Relaxed structures: GaAl3As4

One point defect at a time was put into GaAl3As4: Al vacancy (site 6 of 6); Ga-on-As antisite (site 7 of 8). The perfect cell has 64 atoms. Its lattice was held, and the atoms relaxed.

A neutral Al vacancy (site 6 of 6) in GaAl3As4 (P3m1), 64-atom cell, spin-polarized, relaxed in r2SCAN:
{"group": "P3m1", "cell": {"a": 8.006, "c": 26.353}, "sites": [["Al", "1a", 0, 0, 0.3742], ["Al", "1a", 0, 0, 0.8752], ["Al", "1b", "1/3", "2/3", 0.2499], ["Al", "1b", "1/3", "2/3", 0.5001], ["Al", "1b", "1/3", "2/3", 0.9994], ["Al", "3d", 0.0004, 0.5002, 0.3748], ["Al", "3d", 0.0018, 0.5009, 0.1241], ["Al", "3d", 0.3328, 0.1664, 0.001], ["Al", "3d", 0.3332, 0.1666, 0.4999], ["Al", "3d", 0.3348, 0.1674, 0.2486], ["Al", "3d", 0.5002, 0.0004, 0.8753], ["As", "1a", 0, 0, 0.0316], ["As", "1a", 0, 0, 0.2805], ["As", "1a", 0, 0, 0.5312], ["As", "1a", 0, 0, 0.7815], ["As", "1b", "1/3", "2/3", 0.1564], ["As", "1b", "1/3", "2/3", 0.4066], ["As", "1b", "1/3", "2/3", 0.6564], ["As", "1b", "1/3", "2/3", 0.9059], ["As", "3d", 0.0003, 0.5001, 0.2813], ["As", "3d", 0.0009, 0.5005, 0.0309], ["As", "3d", 0.3326, 0.1663, 0.9067], ["As", "3d", 0.3331, 0.1665, 0.4063], ["As", "3d", 0.3333, 0.1667, 0.6562], ["As", "3d", 0.3341, 0.167, 0.1555], ["As", "3d", 0.5, 0.0001, 0.5313], ["As", "3d", 0.5002, 0.0004, 0.7815], ["Ga", "1a", 0, 0, 0.6247], ["Ga", "1b", "1/3", "2/3", 0.7499], ["Ga", "3d", 0, 0.5, 0.6247], ["Ga", "3d", 0.3332, 0.1666, 0.7497]]}

A neutral Al vacancy (site 6 of 6) in GaAl3As4 (P3m1), 64-atom cell, spin-polarized, relaxed in PBEsol:
{"group": "P3m1", "cell": {"a": 8.0, "c": 26.315}, "sites": [["Al", "1b", "1/3", "2/3", 0.3736], ["Al", "1b", "1/3", "2/3", 0.8758], ["Al", "1c", "2/3", "1/3", 0.0007], ["Al", "1c", "2/3", "1/3", 0.2489], ["Al", "1c", "2/3", "1/3", 0.4992], ["Al", "3d", 0.1666, 0.3332, 0.4993], ["Al", "3d", 0.167, 0.334, 0.2465], ["Al", "3d", 0.1695, 0.339, 0.0027], ["Al", "3d", 0.3315, 0.1658, 0.1251], ["Al", "3d", 0.3325, 0.1662, 0.8766], ["Al", "3d", 0.3332, 0.1666, 0.3735], ["As", "1b", "1/3", "2/3", 0.0389], ["As", "1b", "1/3", "2/3", 0.2802], ["As", "1b", "1/3", "2/3", 0.5311], ["As", "1b", "1/3", "2/3", 0.7817], ["As", "1c", "2/3", "1/3", 0.1556], ["As", "1c", "2/3", "1/3", 0.4055], ["As", "1c", "2/3", "1/3", 0.6568], ["As", "1c", "2/3", "1/3", 0.9068], ["As", "3d", 0.1666, 0.3332, 0.6564], ["As", "3d", 0.1666, 0.3332, 0.4057], ["As", "3d", 0.1676, 0.3352, 0.908], ["As", "3d", 0.1752, 0.3504, 0.1529], ["As", "3d", 0.3322, 0.1661, 0.2797], ["As", "3d", 0.3327, 0.1664, 0.7822], ["As", "3d", 0.3335, 0.1668, 0.0314], ["As", "3d", 0.3335, 0.1668, 0.5311], ["Ga", "1b", "1/3", "2/3", 0.6246], ["Ga", "1c", "2/3", "1/3", 0.7505], ["Ga", "3d", 0.1665, 0.3331, 0.75], ["Ga", "3d", 0.3336, 0.1668, 0.6246]]}

A neutral Ga-on-As antisite (site 7 of 8) in GaAl3As4 (P3m1), 64-atom cell, spin-polarized, relaxed in r2SCAN:
{"group": "P3m1", "cell": {"a": 8.006, "c": 26.353}, "sites": [["Al", "1a", 0, 0, 0.2536], ["Al", "1a", 0, 0, 0.5003], ["Al", "1a", 0, 0, 0.9992], ["Al", "1c", "2/3", "1/3", 0.1244], ["Al", "1c", "2/3", "1/3", 0.3755], ["Al", "1c", "2/3", "1/3", 0.8733], ["Al", "3d", 0.0011, 0.5006, 0.2509], ["Al", "3d", 0.1664, 0.3328, 0.8741], ["Al", "3d", 0.1677, 0.3354, 0.3765], ["Al", "3d", 0.1682, 0.3364, 0.122], ["Al", "3d", 0.5003, 0.0007, 0.5009], ["Al", "3d", 0.5008, 0.0016, 0.9979], ["As", "1a", 0, 0, 0.4068], ["As", "1a", 0, 0, 0.656], ["As", "1a", 0, 0, 0.9057], ["As", "1c", "2/3", "1/3", 0.0307], ["As", "1c", "2/3", "1/3", 0.2817], ["As", "1c", "2/3", "1/3", 0.5321], ["As", "1c", "2/3", "1/3", 0.7801], ["As", "3d", 0.0004, 0.5002, 0.656], ["As", "3d", 0.1665, 0.3331, 0.5315], ["As", "3d", 0.1666, 0.3332, 0.7807], ["As", "3d", 0.168, 0.3361, 0.0291], ["As", "3d", 0.1681, 0.3362, 0.2833], ["As", "3d", 0.5002, 0.0005, 0.1566], ["As", "3d", 0.5005, 0.0009, 0.9047], ["As", "3d", 0.5007, 0.0013, 0.4077], ["Ga", "1a", 0, 0, 0.1607], ["Ga", "1a", 0, 0, 0.7491], ["Ga", "1c", "2/3", "1/3", 0.6252], ["Ga", "3d", 0.0005, 0.5002, 0.7491], ["Ga", "3d", 0.1666, 0.3332, 0.6247]]}

A neutral Ga-on-As antisite (site 7 of 8) in GaAl3As4 (P3m1), 64-atom cell, spin-polarized, relaxed in PBEsol:
{"group": "P3m1", "cell": {"a": 8.0, "c": 26.315}, "sites": [["Al", "1a", 0, 0, 0.2537], ["Al", "1a", 0, 0, 0.5], ["Al", "1a", 0, 0, 0.9995], ["Al", "1c", "2/3", "1/3", 0.1248], ["Al", "1c", "2/3", "1/3", 0.3753], ["Al", "1c", "2/3", "1/3", 0.8731], ["Al", "3d", 0.0015, 0.5007, 0.2508], ["Al", "3d", 0.1663, 0.3327, 0.8742], ["Al", "3d", 0.1669, 0.3338, 0.1219], ["Al", "3d", 0.168, 0.3359, 0.3766], ["Al", "3d", 0.5004, 0.0008, 0.501], ["Al", "3d", 0.501, 0.002, 0.9979], ["As", "1a", 0, 0, 0.4067], ["As", "1a", 0, 0, 0.656], ["As", "1a", 0, 0, 0.9057], ["As", "1c", "2/3", "1/3", 0.0309], ["As", "1c", "2/3", "1/3", 0.2815], ["As", "1c", "2/3", "1/3", 0.5324], ["As", "1c", "2/3", "1/3", 0.7798], ["As", "3d", 0.0004, 0.5002, 0.1565], ["As", "3d", 0.0006, 0.5003, 0.656], ["As", "3d", 0.1665, 0.3329, 0.5316], ["As", "3d", 0.1666, 0.3331, 0.7806], ["As", "3d", 0.1681, 0.3362, 0.2835], ["As", "3d", 0.1682, 0.3365, 0.0289], ["As", "3d", 0.5006, 0.0011, 0.9046], ["As", "3d", 0.5009, 0.0017, 0.4078], ["Ga", "1a", 0, 0, 0.1613], ["Ga", "1a", 0, 0, 0.7491], ["Ga", "1c", "2/3", "1/3", 0.6253], ["Ga", "3d", 0.0007, 0.5003, 0.7491], ["Ga", "3d", 0.1665, 0.3331, 0.6246]]}
